TaCu (P-6m2)

This crystal was modelled from TiCu (P-6m2; itself made from Ti by substitution) by replacing Ti by Ta.

We optimised the atoms and lattice with plane-wave LDA in our DFT code, keeping the symmetry. For comparison we relaxed it with the machine-learned potential MACE-MPA-0, r2SCAN (VASP) and PBEsol (GPAW).

Computing times, on virtual CPUs of a shared Intel Xeon (Granite Rapids) server
Method | k-points | One run
LDA (our DFT code) | 15×15×8 | 24 s on 1 CPU
PBEsol (GPAW) | 15×15×8 | not given
r2SCAN (VASP) | 15×15×8 | not given
MACE-MPA-0 | n/a | under 1 s on 1 CPU
One run is the wall time to compute the 2-atom cell from scratch, at fixed geometry with those k-points, plus any analysis of its bands, orbitals and charges, which differs between methods.

The density of states is a broadened average over interpolated bands, and can be 20% or more from the value at the Fermi level itself. The Fermi velocity is from interpolated bands, which at times puts it 10 to 20% too low.

The crystal is hexagonal (P-6m2). Its primitive cell in JSON:
{"lattice_angstrom": [[2.7325, 0.0, 0.0], [-1.3663, 2.3665, 0.0], [0.0, 0.0, 4.4945]], "species": ["Ta", "Cu"], "fractional": [[0.3333, 0.6667, 0.5], [0.0, 0.0, 0.0]]}

At 0 K, LDA finds no imaginary vibration at the zone centre, though MACE-MPA-0 finds a vibration that is very soft or unstable. In LDA it is unstable against its elements.

Property | LDA | MACE-MPA-0 | r2SCAN | PBEsol
Formation energy (eV/atom) | 0.262 | 0.284 | n/a | 0.256
Volume per atom (Å³) | 14.53 | 15.23 | 15.28 | 15.05
Bulk modulus (GPa) | 189 | 135 | n/a | n/a
Density of states at E_F (states/eV per atom) | 0.61 | n/a | 0.58 | 0.62
Shear modulus (GPa) | 53 | 17 | n/a | n/a
Debye temperature from elasticity (K) | 268 | 155 | n/a | n/a
Highest phonon at Γ (cm⁻¹) | 221 | 163 | n/a | n/a
Mean Fermi velocity (10⁵ m/s) | 4.9 | n/a | 5.1 | 4.8

It has no band gap in LDA, and the states at the Fermi level are mainly Ta d.